Relaxed structures: Ni2Ge

Biaxial strain was applied to Ni2Ge in the (0001) plane. Positive strain is tensile. The atoms and the rest of the lattice relaxed, so that the only stress is the imposed one.

Ni2Ge (P63/mmc), relaxed in BLYP (VASP):
{"group": "P6_3/mmc", "cell": {"a": 4.097, "c": 5.245}, "sites": [["Ge", "2d", "1/3", "2/3", 0.75], ["Ni", "2a", 0, 0, 0], ["Ni", "2c", "1/3", "2/3", 0.25]]}

Ni2Ge (P63/mmc), relaxed in WC (SIESTA):
{"group": "P6_3/mmc", "cell": {"a": 3.991, "c": 5.024}, "sites": [["Ge", "2d", "1/3", "2/3", 0.75], ["Ni", "2a", 0, 0, 0], ["Ni", "2c", "1/3", "2/3", 0.25]]}

Ni2Ge (P63/mmc), -2% biaxial strain in the (0001) plane, relaxed in PBE (Quantum ESPRESSO):
{"group": "P6_3/mmc", "cell": {"a": 3.947, "c": 5.174}, "sites": [["Ge", "2d", "1/3", "2/3", 0.75], ["Ni", "2a", 0, 0, 0], ["Ni", "2c", "1/3", "2/3", 0.25]]}

Ni2Ge (P63/mmc), -2% biaxial strain in the (0001) plane, relaxed in BLYP (VASP):
{"group": "P6_3/mmc", "cell": {"a": 4.015, "c": 5.364}, "sites": [["Ge", "2d", "1/3", "2/3", 0.75], ["Ni", "2a", 0, 0, 0], ["Ni", "2c", "1/3", "2/3", 0.25]]}

Ni2Ge (P63/mmc), -2% biaxial strain in the (0001) plane, relaxed in WC (SIESTA):
{"group": "P6_3/mmc", "cell": {"a": 3.912, "c": 5.102}, "sites": [["Ge", "2d", "1/3", "2/3", 0.75], ["Ni", "2a", 0, 0, 0], ["Ni", "2c", "1/3", "2/3", 0.25]]}

Ni2Ge (P63/mmc), -1% biaxial strain in the (0001) plane, relaxed in PBE (Quantum ESPRESSO):
{"group": "P6_3/mmc", "cell": {"a": 3.988, "c": 5.13}, "sites": [["Ge", "2d", "1/3", "2/3", 0.75], ["Ni", "2a", 0, 0, 0], ["Ni", "2c", "1/3", "2/3", 0.25]]}

Ni2Ge (P63/mmc), -1% biaxial strain in the (0001) plane, relaxed in BLYP (VASP):
{"group": "P6_3/mmc", "cell": {"a": 4.056, "c": 5.299}, "sites": [["Ge", "2d", "1/3", "2/3", 0.75], ["Ni", "2a", 0, 0, 0], ["Ni", "2c", "1/3", "2/3", 0.25]]}

Ni2Ge (P63/mmc), -1% biaxial strain in the (0001) plane, relaxed in WC (SIESTA):
{"group": "P6_3/mmc", "cell": {"a": 3.952, "c": 5.063}, "sites": [["Ge", "2d", "1/3", "2/3", 0.75], ["Ni", "2a", 0, 0, 0], ["Ni", "2c", "1/3", "2/3", 0.25]]}

Ni2Ge (P63/mmc), +1% biaxial strain in the (0001) plane, relaxed in PBE (Quantum ESPRESSO):
{"group": "P6_3/mmc", "cell": {"a": 4.068, "c": 5.058}, "sites": [["Ge", "2d", "1/3", "2/3", 0.75], ["Ni", "2a", 0, 0, 0], ["Ni", "2c", "1/3", "2/3", 0.25]]}

Ni2Ge (P63/mmc), +1% biaxial strain in the (0001) plane, relaxed in BLYP (VASP):
{"group": "P6_3/mmc", "cell": {"a": 4.138, "c": 5.2}, "sites": [["Ge", "2d", "1/3", "2/3", 0.75], ["Ni", "2a", 0, 0, 0], ["Ni", "2c", "1/3", "2/3", 0.25]]}

Ni2Ge (P63/mmc), +1% biaxial strain in the (0001) plane, relaxed in WC (SIESTA):
{"group": "P6_3/mmc", "cell": {"a": 4.031, "c": 4.984}, "sites": [["Ge", "2d", "1/3", "2/3", 0.75], ["Ni", "2a", 0, 0, 0], ["Ni", "2c", "1/3", "2/3", 0.25]]}

Ni2Ge (P63/mmc), +2% biaxial strain in the (0001) plane, relaxed in PBE (Quantum ESPRESSO):
{"group": "P6_3/mmc", "cell": {"a": 4.108, "c": 5.027}, "sites": [["Ge", "2d", "1/3", "2/3", 0.75], ["Ni", "2a", 0, 0, 0], ["Ni", "2c", "1/3", "2/3", 0.25]]}

Ni2Ge (P63/mmc), +2% biaxial strain in the (0001) plane, relaxed in BLYP (VASP):
{"group": "P6_3/mmc", "cell": {"a": 4.179, "c": 5.16}, "sites": [["Ge", "2d", "1/3", "2/3", 0.75], ["Ni", "2a", 0, 0, 0], ["Ni", "2c", "1/3", "2/3", 0.25]]}

Ni2Ge (P63/mmc), +2% biaxial strain in the (0001) plane, relaxed in WC (SIESTA):
{"group": "P6_3/mmc", "cell": {"a": 4.071, "c": 4.963}, "sites": [["Ge", "2d", "1/3", "2/3", 0.75], ["Ni", "2a", 0, 0, 0], ["Ni", "2c", "1/3", "2/3", 0.25]]}

Ni2Ge (P63/mmc), +2% biaxial strain in the (0001) plane, other dimensions held, relaxed in PBE (Quantum ESPRESSO):
{"group": "P6_3/mmc", "cell": {"a": 4.108, "c": 5.092}, "sites": [["Ge", "2d", "1/3", "2/3", 0.75], ["Ni", "2a", 0, 0, 0], ["Ni", "2c", "1/3", "2/3", 0.25]]}

Ni2Ge (P63/mmc), +2% biaxial strain in the (0001) plane, other dimensions held, relaxed in BLYP (VASP):
{"group": "P6_3/mmc", "cell": {"a": 4.179, "c": 5.245}, "sites": [["Ge", "2d", "1/3", "2/3", 0.75], ["Ni", "2a", 0, 0, 0], ["Ni", "2c", "1/3", "2/3", 0.25]]}

Ni2Ge (P63/mmc), +2% biaxial strain in the (0001) plane, other dimensions held, relaxed in WC (SIESTA):
{"group": "P6_3/mmc", "cell": {"a": 4.071, "c": 5.024}, "sites": [["Ge", "2d", "1/3", "2/3", 0.75], ["Ni", "2a", 0, 0, 0], ["Ni", "2c", "1/3", "2/3", 0.25]]}
